Relaxed structures: TaW

A uniaxial stress strained TaW along [010]. Positive strain is tensile. Indices refer to the conventional cell of the ordered crystal (Cmmm). On the cubic axes of the simpler crystal in which Ta and W aren't told apart, [010] is of the type <110>. The atoms and the rest of the lattice relaxed, so that the only stress is the imposed one.

TaW (Cmmm), +1% uniaxial strain along [010], relaxed in PBE (VASP):
{"group": "Cmmm", "cell": {"a": 3.231, "b": 4.668, "c": 4.536}, "sites": [["Ta", "2a", 0, 0, 0], ["W", "2c", 0, 0.5, 0.5]]}

TaW (Cmmm), +2% uniaxial strain along [010], relaxed in PBE (VASP):
{"group": "Cmmm", "cell": {"a": 3.22, "b": 4.715, "c": 4.524}, "sites": [["Ta", "2a", 0, 0, 0], ["W", "2c", 0, 0.5, 0.5]]}

TaW (Cmmm), +3% uniaxial strain along [010], relaxed in PBE (VASP):
{"group": "Cmmm", "cell": {"a": 3.21, "b": 4.761, "c": 4.511}, "sites": [["Ta", "2a", 0, 0, 0], ["W", "2c", 0, 0.5, 0.5]]}

TaW (Cmmm), +3% uniaxial strain along [010], other dimensions held, relaxed in PBE (VASP):
{"group": "Cmmm", "cell": {"a": 3.242, "b": 4.761, "c": 4.549}, "sites": [["Ta", "2a", 0, 0, 0], ["W", "2c", 0, 0.5, 0.5]]}
